Cs4SnPb3F12 (Im-3m)

This crystal was modelled from CsPbI3 (Pm-3m) by replacing I by F, then replacing 25% of the Pb by Sn in an ordered pattern.

The geometry is from PBEsol (GPAW, 600 eV cutoff) under symmetry constraints. Single-point runs followed with the hybrid HSE06@PBE (GPAW). Values from the machine-learned potential SevenNet-0 follow a separate relaxation.

Computing times, on virtual CPUs of a shared server
Method | k-points | One run
PBEsol (GPAW) | 3×3×3 | 12 min on 2 CPUs
HSE06@PBE (GPAW) | 2×2×2 | 3.4 min on 6 CPUs
SevenNet-0 | n/a | under 1 s on 1 CPU
One run is the wall time to compute the 20-atom cell from scratch, at fixed geometry with those k-points, plus any analysis of its bands, orbitals and charges, which differs between methods.

A machine-learned potential finds that this structure, once disturbed, distorts and gains at least 8 meV per atom. Spin-orbit coupling is left out of the properties listed below, though the crystal holds Pb.

Method | Band gap (eV) | Formation energy (eV/atom) | Volume per atom (Å³) | Bulk modulus (GPa)
PBEsol | 2.07 | −2.470 | 21.83 | n/a
HSE06@PBE | 3.12 | n/a | n/a | n/a
SevenNet-0 | n/a | −2.497 | 23.22 | 40

In PBEsol the gap is direct in this ordered cell; the valence edge is mainly F p and Sn s.

At 0 K, SevenNet-0 finds it unstable, with imaginary vibration at the zone centre (down to 83i cm⁻¹).

The crystal is cubic (Im-3m). Its primitive cell in extended XYZ format, in Å:
20
Lattice="-4.7793 0 6.7589 4.7793 0 6.7589 4.7793 6.7589 0" pbc="T T T"
F -2.428 0 6.759
F 2.39 3.379 10.138
F 2.39 3.379 3.379
F 2.428 0 6.759
F 0 1.663 1.663
F 4.779 5.069 5.069
F 0 5.096 5.096
F 0 1.69 8.449
F 4.779 1.663 5.096
F 4.779 5.096 1.663
F 4.779 5.069 8.449
F 0 1.69 5.069
Cs 2.39 3.379 0
Cs 2.39 0 3.379
Cs -2.39 0 3.379
Cs 2.39 3.379 6.759
Sn 0 0 0
Pb 4.779 3.379 3.379
Pb 0 3.379 3.379
Pb 0 0 6.759